Relaxed structures: CrTe2

A uniaxial stress strained a sheet of CrTe2 along a shortest lattice vector. Positive strain is tensile. The atoms and the rest of the lattice relaxed, so that the only stress is the imposed one.

A sheet of CrTe2, spin-polarized, not the ground state, relaxed in LDA (CP2K):
3
Lattice="-1.8124 -3.1392 0 3.6248 0 0 0 0 16.1054" pbc="T T F"
Te 1.812 -1.046 6.423
Cr 0 0 8.053
Te 0 -2.093 9.683

A sheet of CrTe2, -1.6% uniaxial strain along a shortest lattice vector, spin-polarized, relaxed in PBEsol (GPAW):
3
Lattice="-1.7776 -3.1521 0 3.5553 0 0 0 0 16.1054" pbc="T T F"
Te 1.778 -1.065 6.396
Cr 0 0 8.053
Te 0 -2.087 9.71

A sheet of CrTe2, -1.6% uniaxial strain along a shortest lattice vector, spin-polarized, relaxed in LDA (CP2K):
3
Lattice="-1.7836 -3.1591 0 3.5671 0 0 0 0 16.1054" pbc="T T F"
Te 1.784 -1.066 6.413
Cr 0 0 8.053
Te 0 -2.093 9.692

A sheet of CrTe2, -0.8% uniaxial strain along a shortest lattice vector, spin-polarized, relaxed in PBEsol (GPAW):
3
Lattice="-1.7921 -3.1401 0 3.5842 0 0 0 0 16.1054" pbc="T T F"
Te 1.792 -1.054 6.401
Cr 0 0 8.053
Te 0 -2.086 9.705

A sheet of CrTe2, -0.8% uniaxial strain along a shortest lattice vector, spin-polarized, relaxed in LDA (CP2K):
3
Lattice="-1.7981 -3.1487 0 3.5961 0 0 0 0 16.1054" pbc="T T F"
Te 1.798 -1.056 6.418
Cr 0 0 8.053
Te 0 -2.093 9.687

A sheet of CrTe2, +0.8% uniaxial strain along a shortest lattice vector, spin-polarized, relaxed in PBEsol (GPAW):
3
Lattice="-1.821 -3.1194 0 3.642 0 0 0 0 16.1054" pbc="T T F"
Te 1.821 -1.033 6.409
Cr 0 0 8.053
Te 0 -2.087 9.696

A sheet of CrTe2, +0.8% uniaxial strain along a shortest lattice vector, spin-polarized, relaxed in LDA (CP2K):
3
Lattice="-1.8271 -3.1308 0 3.6541 0 0 0 0 16.1054" pbc="T T F"
Te 1.827 -1.037 6.427
Cr 0 0 8.053
Te 0 -2.093 9.678

A sheet of CrTe2, +1.6% uniaxial strain along a shortest lattice vector, spin-polarized, relaxed in PBEsol (GPAW):
3
Lattice="-1.8354 -3.111 0 3.6709 0 0 0 0 16.1054" pbc="T T F"
Te 1.835 -1.024 6.413
Cr 0 0 8.053
Te 0 -2.087 9.692

A sheet of CrTe2, +1.6% uniaxial strain along a shortest lattice vector, spin-polarized, relaxed in LDA (CP2K):
3
Lattice="-1.8416 -3.1228 0 3.6831 0 0 0 0 16.1054" pbc="T T F"
Te 1.842 -1.029 6.432
Cr 0 0 8.053
Te 0 -2.094 9.674

A sheet of CrTe2, +1.6% uniaxial strain along a shortest lattice vector, other dimensions held, spin-polarized, relaxed in PBEsol (GPAW):
3
Lattice="-1.8354 -3.129 0 3.6709 0 0 0 0 16.1054" pbc="T T F"
Te 1.835 -1.033 6.419
Cr 0 0 8.053
Te 0 -2.096 9.686

A sheet of CrTe2, +1.6% uniaxial strain along a shortest lattice vector, other dimensions held, spin-polarized, relaxed in LDA (CP2K):
3
Lattice="-1.8416 -3.1394 0 3.6831 0 0 0 0 16.1054" pbc="T T F"
Te 1.842 -1.037 6.436
Cr 0 0 8.053
Te 0 -2.102 9.669
